Relaxed structures: Cd3HgTe4

In Cd3HgTe4, every Te atom was replaced by S or Se. Each began in the structure of Cd3HgTe4, and the atoms and the lattice relaxed within its symmetry.

Cd3HgTe4 (Amm2), relaxed in mBEEF (VASP):
{"group": "Amm2", "cell": {"a": 4.637, "b": 9.272, "c": 13.114}, "sites": [["Cd", "2a", 0, 0, 0.0032], ["Cd", "4e", 0.5, 0.2466, 0.7498], ["Hg", "2a", 0, 0, 0.4969], ["Te", "2b", 0.5, 0, 0.1276], ["Te", "2b", 0.5, 0, 0.6215], ["Te", "4d", 0, 0.2486, 0.8756]]}

Cd3HgS4 (Amm2), relaxed in HSE06 (VASP):
{"group": "Amm2", "cell": {"a": 4.176, "b": 8.343, "c": 11.794}, "sites": [["Cd", "2a", 0, 0, 0.0004], ["Cd", "4e", 0.5, 0.249, 0.2501], ["Hg", "2a", 0, 0, 0.4998], ["S", "2b", 0.5, 0, 0.1248], ["S", "2b", 0.5, 0, 0.6262], ["S", "4d", 0, 0.2487, 0.8743]]}

Cd3HgS4 (Amm2), relaxed in mBEEF (VASP):
{"group": "Amm2", "cell": {"a": 4.186, "b": 8.372, "c": 11.826}, "sites": [["Cd", "2a", 0, 0, 0.9996], ["Cd", "4e", 0.5, 0.2483, 0.2499], ["Hg", "2a", 0, 0, 0.5005], ["S", "2b", 0.5, 0, 0.1244], ["S", "2b", 0.5, 0, 0.6267], ["S", "4d", 0, 0.2495, 0.8745]]}

Cd3HgSe4 (Amm2), relaxed in HSE06 (VASP):
{"group": "Amm2", "cell": {"a": 4.356, "b": 8.702, "c": 12.302}, "sites": [["Cd", "2a", 0, 0, 0.0004], ["Cd", "4e", 0.5, 0.2491, 0.2501], ["Hg", "2a", 0, 0, 0.4999], ["Se", "2b", 0.5, 0, 0.1248], ["Se", "2b", 0.5, 0, 0.626], ["Se", "4d", 0, 0.2489, 0.8744]]}

Cd3HgSe4 (Amm2), relaxed in PBEsol (VASP):
{"group": "Amm2", "cell": {"a": 4.322, "b": 8.642, "c": 12.182}, "sites": [["Cd", "2a", 0, 0, 0.0002], ["Cd", "4e", 0.5, 0.2489, 0.25], ["Hg", "2a", 0, 0, 0.5], ["Se", "2b", 0.5, 0, 0.1247], ["Se", "2b", 0.5, 0, 0.6267], ["Se", "4d", 0, 0.2486, 0.8742]]}

Cd3HgSe4 (Amm2), relaxed in mBEEF (VASP):
{"group": "Amm2", "cell": {"a": 4.375, "b": 8.724, "c": 12.324}, "sites": [["Cd", "2a", 0, 0, 0.0019], ["Cd", "4e", 0.5, 0.2496, 0.7503], ["Hg", "2a", 0, 0, 0.4984], ["Se", "2b", 0.5, 0, 0.1257], ["Se", "2b", 0.5, 0, 0.6243], ["Se", "4d", 0, 0.2483, 0.8745]]}
